Relaxed structures: Co2FeAl

In Co2FeAl, one Fe atom in 8 was replaced by In, Sn or Sb. All runs used one cell of 32 atoms, in which the atoms and the lattice relaxed.

In substituting for Fe in Co2FeAl (Fm-3m), 1 in 8, spin-polarized, relaxed in r2SCAN:
{"group": "Fm-3m", "cell": {"a": 11.394}, "sites": [["Al", "8c", 0.25, 0.25, 0.25], ["Al", "24e", 0, 0, 0.2524], ["Co", "32f", 0.125, 0.125, 0.375], ["Co", "32f", 0.1292, 0.1292, 0.1292], ["Fe", "4b", 0, 0, 0.5], ["Fe", "24d", 0, 0.25, 0.25], ["In", "4a", 0, 0, 0]]}

In substituting for Fe in Co2FeAl (Fm-3m), 1 in 8, spin-polarized, relaxed in PBEsol:
{"group": "Fm-3m", "cell": {"a": 11.331}, "sites": [["Al", "8c", 0.25, 0.25, 0.25], ["Al", "24e", 0, 0, 0.2528], ["Co", "32f", 0.125, 0.125, 0.375], ["Co", "32f", 0.1293, 0.1293, 0.1293], ["Fe", "4b", 0, 0, 0.5], ["Fe", "24d", 0, 0.25, 0.25], ["In", "4a", 0, 0, 0]]}

In substituting for Fe in Co2FeAl (Fm-3m), 1 in 8, spin-polarized, relaxed in r2SCAN+rVV10:
{"group": "Fm-3m", "cell": {"a": 11.363}, "sites": [["Al", "8c", 0.25, 0.25, 0.25], ["Al", "24e", 0, 0, 0.2524], ["Co", "32f", 0.125, 0.125, 0.375], ["Co", "32f", 0.1292, 0.1292, 0.1292], ["Fe", "4b", 0, 0, 0.5], ["Fe", "24d", 0, 0.25, 0.25], ["In", "4a", 0, 0, 0]]}

Sn substituting for Fe in Co2FeAl (Fm-3m), 1 in 8, spin-polarized, relaxed in r2SCAN:
{"group": "Fm-3m", "cell": {"a": 11.398}, "sites": [["Al", "8c", 0.25, 0.25, 0.25], ["Al", "24e", 0, 0, 0.2536], ["Co", "32f", 0.1252, 0.1252, 0.3748], ["Co", "32f", 0.1283, 0.1283, 0.1283], ["Fe", "4b", 0, 0, 0.5], ["Fe", "24d", 0, 0.25, 0.25], ["Sn", "4a", 0, 0, 0]]}

Sn substituting for Fe in Co2FeAl (Fm-3m), 1 in 8, spin-polarized, relaxed in PBEsol:
{"group": "Fm-3m", "cell": {"a": 11.34}, "sites": [["Al", "8c", 0.25, 0.25, 0.25], ["Al", "24e", 0, 0, 0.2541], ["Co", "32f", 0.1252, 0.1252, 0.3748], ["Co", "32f", 0.1283, 0.1283, 0.1283], ["Fe", "4b", 0, 0, 0.5], ["Fe", "24d", 0, 0.25, 0.25], ["Sn", "4a", 0, 0, 0]]}

Sn substituting for Fe in Co2FeAl (Fm-3m), 1 in 8, spin-polarized, relaxed in r2SCAN+rVV10:
{"group": "Fm-3m", "cell": {"a": 11.368}, "sites": [["Al", "8c", 0.25, 0.25, 0.25], ["Al", "24e", 0, 0, 0.2535], ["Co", "32f", 0.1252, 0.1252, 0.3748], ["Co", "32f", 0.1283, 0.1283, 0.1283], ["Fe", "4b", 0, 0, 0.5], ["Fe", "24d", 0, 0.25, 0.25], ["Sn", "4a", 0, 0, 0]]}

Sb substituting for Fe in Co2FeAl (Fm-3m), 1 in 8, spin-polarized, relaxed in r2SCAN:
{"group": "Fm-3m", "cell": {"a": 11.405}, "sites": [["Al", "8c", 0.25, 0.25, 0.25], ["Al", "24e", 0, 0, 0.2549], ["Co", "32f", 0.1253, 0.1253, 0.3747], ["Co", "32f", 0.1274, 0.1274, 0.1274], ["Fe", "4b", 0, 0, 0.5], ["Fe", "24d", 0, 0.25, 0.25], ["Sb", "4a", 0, 0, 0]]}

Sb substituting for Fe in Co2FeAl (Fm-3m), 1 in 8, spin-polarized, relaxed in PBEsol:
{"group": "Fm-3m", "cell": {"a": 11.347}, "sites": [["Al", "8c", 0.25, 0.25, 0.25], ["Al", "24e", 0, 0, 0.2554], ["Co", "32f", 0.1253, 0.1253, 0.3747], ["Co", "32f", 0.1275, 0.1275, 0.1275], ["Fe", "4b", 0, 0, 0.5], ["Fe", "24d", 0, 0.25, 0.25], ["Sb", "4a", 0, 0, 0]]}

Sb substituting for Fe in Co2FeAl (Fm-3m), 1 in 8, spin-polarized, relaxed in r2SCAN+rVV10:
{"group": "Fm-3m", "cell": {"a": 11.375}, "sites": [["Al", "8c", 0.25, 0.25, 0.25], ["Al", "24e", 0, 0, 0.2548], ["Co", "32f", 0.1253, 0.1253, 0.3747], ["Co", "32f", 0.1274, 0.1274, 0.1274], ["Fe", "4b", 0, 0, 0.5], ["Fe", "24d", 0, 0.25, 0.25], ["Sb", "4a", 0, 0, 0]]}
